MoWSb3 (Cm)

This crystal was built from Mo2Sb3 (C2/m) by replacing 50% of the Mo by W in an ordered pattern.

How was it computed?
The geometry is from r2SCAN (VASP, 450 eV cutoff) under symmetry constraints. Values from PBEsol (VASP), the machine-learned potential PET-MAD-S 1.6 and SOGGA (VASP) follow a separate relaxation.

Computing times, on virtual CPUs of a shared Intel Xeon server
Method | k-points | One run
r2SCAN (VASP) | 9×9×9 | 3.7 min on 12 CPUs
PBEsol (VASP) | 9×9×9 | 2.5 min on 8 CPUs
SOGGA (VASP) | 9×9×9 | 2.4 min on 8 CPUs
SCAN (VASP) | 9×9×9 | 6.2 min on 6 CPUs
PET-MAD-S 1.6 | n/a | under 1 s on 1 CPU
One run is the wall time to compute the 10-atom cell from scratch, at fixed geometry with those k-points, plus any analysis of its bands, orbitals and charges, which differs between methods.

SOGGA is a GGA for solids, which keeps the gradient expansion to second order. The density of states is a broadened average over interpolated bands, and can be 20% or more from the value at the Fermi level itself.

Where are the atoms?
The crystal is monoclinic (Cm). Its primitive cell in fractional coordinates:
a, b, c = 3.409, 7.51, 8.804 Å; α, β, γ = 79.78°, 101.16°, 103.12°
W 0.8416 0.0669 0.6164
W 0.2565 0.3938 0.1191
Mo 0.1581 0.9335 0.3827
Mo 0.7436 0.605 0.8822
Sb 0.9229 0.655 0.1909
Sb 0.0773 0.3452 0.8094
Sb 0.6278 0.6984 0.5573
Sb 0.3728 0.3022 0.4434
Sb 0.6147 0.089 0.1403
Sb 0.3847 0.9111 0.8582

What does the calculation predict?
Formation energy (eV/atom): r2SCAN gives 0.147, PBEsol gives 0.096, PET-MAD-S 1.6 gives 0.174, SOGGA gives 0.067
Volume per atom (Å³): r2SCAN gives 21.32, PBEsol gives 20.74, PET-MAD-S 1.6 gives 21.36, SOGGA gives 20.44
Bulk modulus (GPa): PET-MAD-S 1.6 gives 96
Density of states within 0.4 eV of E_F (states/eV per atom): r2SCAN gives 0.44, PBEsol gives 0.49, SOGGA gives 0.48

It has no band gap in r2SCAN, and the states at the Fermi level are mainly Mo d and W d.

What is known of its stability?
At 0 K, PET-MAD-S 1.6 finds no imaginary vibration in a supercell of 40 atoms. In r2SCAN it is unstable against its elements.